Relaxed structures: RbO

The crystal structure of RbO was changed from P-62m to P63/mmc, zinc blende or rocksalt. The composition was held, and the atoms and the lattice relaxed within each structure's symmetry.

RbO (P-62m), relaxed in r2SCAN (VASP):
{"group": "P-62m", "cell": {"a": 7.38, "c": 5.35}, "sites": [["O", "2e", 0, 0, 0.1417], ["O", "4h", "1/3", "2/3", 0.3567], ["Rb", "3f", 0, 0.6309, 0], ["Rb", "3g", 0, 0.2908, 0.5]]}

RbO (P-62m), relaxed in LDA (Quantum ESPRESSO):
{"group": "P-62m", "cell": {"a": 7.156, "c": 5.178}, "sites": [["O", "2e", 0, 0, 0.1432], ["O", "4h", "1/3", "2/3", 0.3552], ["Rb", "3f", 0, 0.6288, 0], ["Rb", "3g", 0, 0.2887, 0.5]]}

RbO (P-62m), relaxed in WC (SIESTA):
{"group": "P-62m", "cell": {"a": 7.345, "c": 5.297}, "sites": [["O", "2e", 0, 0, 0.1431], ["O", "4h", "1/3", "2/3", 0.3555], ["Rb", "3f", 0, 0.634, 0], ["Rb", "3g", 0, 0.2934, 0.5]]}

RbO (P63/mmc), unstable to distortion according to a learned potential, relaxed in r2SCAN (VASP):
{"group": "P6_3/mmc", "cell": {"a": 4.585, "c": 9.083}, "sites": [["O", "4f", "1/3", "2/3", 0.6654], ["Rb", "2a", 0, 0, 0], ["Rb", "2c", "1/3", "2/3", 0.25]]}

RbO (P63/mmc), unstable to distortion according to a learned potential, relaxed in LDA (Quantum ESPRESSO):
{"group": "P6_3/mmc", "cell": {"a": 4.457, "c": 8.706}, "sites": [["O", "4f", "1/3", "2/3", 0.6637], ["Rb", "2a", 0, 0, 0], ["Rb", "2c", "1/3", "2/3", 0.25]]}

RbO (P63/mmc), unstable to distortion according to a learned potential, relaxed in WC (SIESTA):
{"group": "P6_3/mmc", "cell": {"a": 4.526, "c": 9.257}, "sites": [["O", "4f", "1/3", "2/3", 0.6671], ["Rb", "2a", 0, 0, 0], ["Rb", "2c", "1/3", "2/3", 0.25]]}

RbO (F-43m), relaxed in r2SCAN (VASP):
{"group": "F-43m", "cell": {"a": 6.296}, "sites": [["O", "4d", 0.25, 0.25, 0.75], ["Rb", "4a", 0, 0, 0]]}

RbO (F-43m), relaxed in PBEsol (GPAW):
{"group": "F-43m", "cell": {"a": 6.207}, "sites": [["O", "4d", 0.25, 0.25, 0.75], ["Rb", "4a", 0, 0, 0]]}

RbO (F-43m), relaxed in LDA (Quantum ESPRESSO):
{"group": "F-43m", "cell": {"a": 6.02}, "sites": [["O", "4d", 0.25, 0.25, 0.75], ["Rb", "4a", 0, 0, 0]]}

RbO (F-43m), relaxed in WC (SIESTA):
{"group": "F-43m", "cell": {"a": 6.204}, "sites": [["O", "4d", 0.25, 0.25, 0.75], ["Rb", "4a", 0, 0, 0]]}

RbO (Fm-3m), relaxed in r2SCAN (VASP):
{"group": "Fm-3m", "cell": {"a": 5.674}, "sites": [["O", "4b", 0, 0, 0.5], ["Rb", "4a", 0, 0, 0]]}

RbO (Fm-3m), relaxed in PBEsol (GPAW):
{"group": "Fm-3m", "cell": {"a": 5.588}, "sites": [["O", "4b", 0, 0, 0.5], ["Rb", "4a", 0, 0, 0]]}

RbO (Fm-3m), relaxed in LDA (Quantum ESPRESSO):
{"group": "Fm-3m", "cell": {"a": 5.405}, "sites": [["O", "4b", 0, 0, 0.5], ["Rb", "4a", 0, 0, 0]]}

RbO (Fm-3m), relaxed in WC (SIESTA):
{"group": "Fm-3m", "cell": {"a": 5.593}, "sites": [["O", "4b", 0, 0, 0.5], ["Rb", "4a", 0, 0, 0]]}
